Relaxed structures: Mg2Ti2Ir2InAl

Biaxial strain was applied to Mg2Ti2Ir2InAl in the (001) plane. Positive strain is tensile. The atoms and the rest of the lattice relaxed, so that the only stress is the imposed one.

Mg2Ti2Ir2InAl (P-4m2), relaxed in HSE06 (VASP):
{"group": "P-4m2", "cell": {"a": 4.433, "c": 6.358}, "sites": [["Al", "1d", 0, 0, 0.5], ["In", "1b", 0.5, 0.5, 0], ["Ir", "2g", 0, 0.5, 0.7343], ["Mg", "2g", 0, 0.5, 0.2621], ["Ti", "1a", 0, 0, 0], ["Ti", "1c", 0.5, 0.5, 0.5]]}

Mg2Ti2Ir2InAl (P-4m2), relaxed in PBEsol (VASP):
{"group": "P-4m2", "cell": {"a": 4.422, "c": 6.374}, "sites": [["Al", "1d", 0, 0, 0.5], ["In", "1b", 0.5, 0.5, 0], ["Ir", "2g", 0, 0.5, 0.7336], ["Mg", "2g", 0, 0.5, 0.2613], ["Ti", "1a", 0, 0, 0], ["Ti", "1c", 0.5, 0.5, 0.5]]}

Mg2Ti2Ir2InAl (P-4m2), relaxed in r2SCAN (VASP):
{"group": "P-4m2", "cell": {"a": 4.442, "c": 6.4}, "sites": [["Al", "1d", 0, 0, 0.5], ["In", "1b", 0.5, 0.5, 0], ["Ir", "2g", 0, 0.5, 0.7332], ["Mg", "2g", 0, 0.5, 0.2621], ["Ti", "1a", 0, 0, 0], ["Ti", "1c", 0.5, 0.5, 0.5]]}

Mg2Ti2Ir2InAl (P-4m2), -1% biaxial strain in the (001) plane, relaxed in HSE06 (VASP):
{"group": "P-4m2", "cell": {"a": 4.389, "c": 6.451}, "sites": [["Al", "1d", 0, 0, 0.5], ["In", "1b", 0.5, 0.5, 0], ["Ir", "2g", 0, 0.5, 0.7337], ["Mg", "2g", 0, 0.5, 0.2623], ["Ti", "1a", 0, 0, 0], ["Ti", "1c", 0.5, 0.5, 0.5]]}

Mg2Ti2Ir2InAl (P-4m2), -1% biaxial strain in the (001) plane, relaxed in PBEsol (VASP):
{"group": "P-4m2", "cell": {"a": 4.378, "c": 6.47}, "sites": [["Al", "1d", 0, 0, 0.5], ["In", "1b", 0.5, 0.5, 0], ["Ir", "2g", 0, 0.5, 0.733], ["Mg", "2g", 0, 0.5, 0.2614], ["Ti", "1a", 0, 0, 0], ["Ti", "1c", 0.5, 0.5, 0.5]]}

Mg2Ti2Ir2InAl (P-4m2), -1% biaxial strain in the (001) plane, relaxed in r2SCAN (VASP):
{"group": "P-4m2", "cell": {"a": 4.398, "c": 6.493}, "sites": [["Al", "1d", 0, 0, 0.5], ["In", "1b", 0.5, 0.5, 0], ["Ir", "2g", 0, 0.5, 0.7326], ["Mg", "2g", 0, 0.5, 0.2622], ["Ti", "1a", 0, 0, 0], ["Ti", "1c", 0.5, 0.5, 0.5]]}

Mg2Ti2Ir2InAl (P-4m2), -0.5% biaxial strain in the (001) plane, relaxed in HSE06 (VASP):
{"group": "P-4m2", "cell": {"a": 4.411, "c": 6.404}, "sites": [["Al", "1d", 0, 0, 0.5], ["In", "1b", 0.5, 0.5, 0], ["Ir", "2g", 0, 0.5, 0.734], ["Mg", "2g", 0, 0.5, 0.2622], ["Ti", "1a", 0, 0, 0], ["Ti", "1c", 0.5, 0.5, 0.5]]}

Mg2Ti2Ir2InAl (P-4m2), -0.5% biaxial strain in the (001) plane, relaxed in PBEsol (VASP):
{"group": "P-4m2", "cell": {"a": 4.4, "c": 6.421}, "sites": [["Al", "1d", 0, 0, 0.5], ["In", "1b", 0.5, 0.5, 0], ["Ir", "2g", 0, 0.5, 0.7333], ["Mg", "2g", 0, 0.5, 0.2614], ["Ti", "1a", 0, 0, 0], ["Ti", "1c", 0.5, 0.5, 0.5]]}

Mg2Ti2Ir2InAl (P-4m2), -0.5% biaxial strain in the (001) plane, relaxed in r2SCAN (VASP):
{"group": "P-4m2", "cell": {"a": 4.42, "c": 6.446}, "sites": [["Al", "1d", 0, 0, 0.5], ["In", "1b", 0.5, 0.5, 0], ["Ir", "2g", 0, 0.5, 0.7329], ["Mg", "2g", 0, 0.5, 0.2622], ["Ti", "1a", 0, 0, 0], ["Ti", "1c", 0.5, 0.5, 0.5]]}

Mg2Ti2Ir2InAl (P-4m2), +0.5% biaxial strain in the (001) plane, relaxed in HSE06 (VASP):
{"group": "P-4m2", "cell": {"a": 4.455, "c": 6.315}, "sites": [["Al", "1d", 0, 0, 0.5], ["In", "1b", 0.5, 0.5, 0], ["Ir", "2g", 0, 0.5, 0.7346], ["Mg", "2g", 0, 0.5, 0.262], ["Ti", "1a", 0, 0, 0], ["Ti", "1c", 0.5, 0.5, 0.5]]}

Mg2Ti2Ir2InAl (P-4m2), +0.5% biaxial strain in the (001) plane, relaxed in PBEsol (VASP):
{"group": "P-4m2", "cell": {"a": 4.444, "c": 6.328}, "sites": [["Al", "1d", 0, 0, 0.5], ["In", "1b", 0.5, 0.5, 0], ["Ir", "2g", 0, 0.5, 0.7339], ["Mg", "2g", 0, 0.5, 0.2611], ["Ti", "1a", 0, 0, 0], ["Ti", "1c", 0.5, 0.5, 0.5]]}

Mg2Ti2Ir2InAl (P-4m2), +0.5% biaxial strain in the (001) plane, relaxed in r2SCAN (VASP):
{"group": "P-4m2", "cell": {"a": 4.464, "c": 6.355}, "sites": [["Al", "1d", 0, 0, 0.5], ["In", "1b", 0.5, 0.5, 0], ["Ir", "2g", 0, 0.5, 0.7335], ["Mg", "2g", 0, 0.5, 0.262], ["Ti", "1a", 0, 0, 0], ["Ti", "1c", 0.5, 0.5, 0.5]]}

Mg2Ti2Ir2InAl (P-4m2), +1% biaxial strain in the (001) plane, relaxed in HSE06 (VASP):
{"group": "P-4m2", "cell": {"a": 4.477, "c": 6.272}, "sites": [["Al", "1d", 0, 0, 0.5], ["In", "1b", 0.5, 0.5, 0], ["Ir", "2g", 0, 0.5, 0.735], ["Mg", "2g", 0, 0.5, 0.2618], ["Ti", "1a", 0, 0, 0], ["Ti", "1c", 0.5, 0.5, 0.5]]}

Mg2Ti2Ir2InAl (P-4m2), +1% biaxial strain in the (001) plane, relaxed in PBEsol (VASP):
{"group": "P-4m2", "cell": {"a": 4.466, "c": 6.284}, "sites": [["Al", "1d", 0, 0, 0.5], ["In", "1b", 0.5, 0.5, 0], ["Ir", "2g", 0, 0.5, 0.7343], ["Mg", "2g", 0, 0.5, 0.261], ["Ti", "1a", 0, 0, 0], ["Ti", "1c", 0.5, 0.5, 0.5]]}

Mg2Ti2Ir2InAl (P-4m2), +1% biaxial strain in the (001) plane, relaxed in r2SCAN (VASP):
{"group": "P-4m2", "cell": {"a": 4.487, "c": 6.312}, "sites": [["Al", "1d", 0, 0, 0.5], ["In", "1b", 0.5, 0.5, 0], ["Ir", "2g", 0, 0.5, 0.7339], ["Mg", "2g", 0, 0.5, 0.2618], ["Ti", "1a", 0, 0, 0], ["Ti", "1c", 0.5, 0.5, 0.5]]}

Mg2Ti2Ir2InAl (P-4m2), +1% biaxial strain in the (001) plane, other dimensions held, relaxed in HSE06 (VASP):
{"group": "P-4m2", "cell": {"a": 4.477, "c": 6.358}, "sites": [["Al", "1d", 0, 0, 0.5], ["In", "1b", 0.5, 0.5, 0], ["Ir", "2g", 0, 0.5, 0.7344], ["Mg", "2g", 0, 0.5, 0.2623], ["Ti", "1a", 0, 0, 0], ["Ti", "1c", 0.5, 0.5, 0.5]]}

Mg2Ti2Ir2InAl (P-4m2), +1% biaxial strain in the (001) plane, other dimensions held, relaxed in PBEsol (VASP):
{"group": "P-4m2", "cell": {"a": 4.466, "c": 6.374}, "sites": [["Al", "1d", 0, 0, 0.5], ["In", "1b", 0.5, 0.5, 0], ["Ir", "2g", 0, 0.5, 0.7336], ["Mg", "2g", 0, 0.5, 0.2614], ["Ti", "1a", 0, 0, 0], ["Ti", "1c", 0.5, 0.5, 0.5]]}

Mg2Ti2Ir2InAl (P-4m2), +1% biaxial strain in the (001) plane, other dimensions held, relaxed in r2SCAN (VASP):
{"group": "P-4m2", "cell": {"a": 4.487, "c": 6.4}, "sites": [["Al", "1d", 0, 0, 0.5], ["In", "1b", 0.5, 0.5, 0], ["Ir", "2g", 0, 0.5, 0.7332], ["Mg", "2g", 0, 0.5, 0.2623], ["Ti", "1a", 0, 0, 0], ["Ti", "1c", 0.5, 0.5, 0.5]]}
